Crystal record: PtRh4Au4 (I4/mmm)

PtRh4Au4 was modelled from Pt5Au4 (I4/mmm) by replacing 80% of the Pt by Rh in an ordered pattern.

Method
The DFT code relaxed the cell in r2SCAN, with the DFT code's soft PAW datasets, plane waves to 500 eV, Gaussian smearing of 0.1 eV. A copy was also relaxed with the hybrid HSE06 and PBEsol.

Computing times, on virtual CPUs of a shared AMD EPYC server
Method | k-points | One run
r2SCAN | 8×8×8 | 2.4 min on 2 CPUs
PBEsol | 8×8×8 | 94 s on 1 CPU
HSE06 | 8×8×8 | 2.5 min on 16 CPUs
PBEsol+DMFT (w2dynamics) | 10×10×10 | not given
One run is the wall time to compute the 9-atom cell from scratch, at fixed geometry with those k-points, plus any analysis of its bands, orbitals and charges, which differs between methods. DMFT's k-points and times are for primitive cells, which can have fewer atoms, and one run covers its bands and all the iterations of its loop.

r2SCAN tends to overstate a metal's moments. HSE06 tends to make a metal's bands too wide and its moments too large, so a GGA is often nearer to measurement. The density of states is a broadened average over interpolated bands, and can be 20% or more from the value at the Fermi level itself. The spins were started parallel, and another order may lie lower.

Structure
data_PtRh4Au4
_symmetry_space_group_name_H-M 'I4/mmm'
_symmetry_Int_Tables_number 139
_cell_length_a 8.45
_cell_length_b 8.45
_cell_length_c 3.952
_cell_angle_alpha 90
_cell_angle_beta 90
_cell_angle_gamma 90
loop_
_atom_site_label
_atom_site_fract_x
_atom_site_fract_y
_atom_site_fract_z
Pt1 0 0 0
Rh1 0.3378 0.3378 0
Au1 0 0.3272 0

Stability
At 0 K, r2SCAN finds no imaginary vibration at the zone centre. In r2SCAN it is unstable against its elements.

Properties
Formation energy (eV/atom): r2SCAN gives 0.144, PBEsol gives 0.169
Spin moment per atom (μB): r2SCAN gives 0.47, HSE06 gives 0.65, PBEsol gives 0.27
Volume per atom (Å³): r2SCAN gives 15.68, PBEsol gives 15.25
Bulk modulus (GPa): PBEsol gives 222
Density of states within 0.4 eV of E_F (states/eV per atom): r2SCAN gives 1.03, HSE06 gives 0.57, PBEsol gives 1.38
Shear modulus (GPa): PBEsol gives 66

It has no band gap in r2SCAN, and the states at the Fermi level are mainly Rh d. It has none in HSE06 either. Dynamical mean-field theory (PBEsol+DMFT in w2dynamics; U = 4.5 eV and J = 0.67 eV on Rh d) describes the paramagnet at 600 K. Such results depend on U and J. The paramagnet is a Fermi liquid. It has a mass enhancement of 1.3 and no large unscreened d moment.